Trigonal HgCuSSe from first principles

This crystal was derived from HgZnSSe (P3m1; itself made from ZnS by substitution) by replacing Zn by Cu.

VASP relaxed the cell in r2SCAN, with PBE PAW potentials (S, Cu, Se, Hg), a 500 eV cutoff, Gaussian smearing of 0.1 eV. A copy was also relaxed with PBEsol (VASP) and the machine-learned potential PET-OMat-S.

Computing times, on virtual CPUs of a shared Intel Xeon server
Method | k-points | One run
r2SCAN (VASP) | 10×10×3 | not given
r2SCAN (GPAW) | 10×10×3 | 8.8 min on 8 CPUs
PBEsol (VASP) | 10×10×3 | not given
PET-OMat-S | n/a | under 1 s on 1 CPU
One run is the wall time to compute the 8-atom cell from scratch, at fixed geometry with those k-points, plus any analysis of its bands, orbitals and charges, which differs between methods.

The formation energy's elemental references include the S8 molecule. The density of states is a broadened average over interpolated bands, and can be 20% or more from the value at the Fermi level itself.

The crystal is trigonal (P3m1). Its primitive cell in JSON:
{"lattice_angstrom": [[3.9804, 0.0, 0.0], [-1.9902, 3.4471, 0.0], [0.0, 0.0, 13.3426]], "species": ["S", "S", "Cu", "Cu", "Se", "Se", "Hg", "Hg"], "fractional": [[0.0, 0.0, 0.9102], [0.3333, 0.6667, 0.181], [0.0, 0.0, 0.7429], [0.3333, 0.6667, 0.5088], [0.6667, 0.3333, 0.4607], [0.3333, 0.6667, 0.6869], [0.6667, 0.3333, 0.2658], [0.3333, 0.6667, 0.9938]]}

Formation energy (eV/atom): r2SCAN gives −0.163, PBEsol gives −0.113, PET-OMat-S gives −0.100
Volume per atom (Å³): r2SCAN gives 22.88, PBEsol gives 22.35, PET-OMat-S gives 23.58
Bulk modulus (GPa): PET-OMat-S gives 56
Density of states at E_F (states/eV per atom): r2SCAN gives 0.53, PBEsol gives 0.53

It has no band gap in r2SCAN, and the states at the Fermi level are mainly Cu d and Se p.

At 0 K, PET-OMat-S finds no imaginary vibration in a supercell of 32 atoms.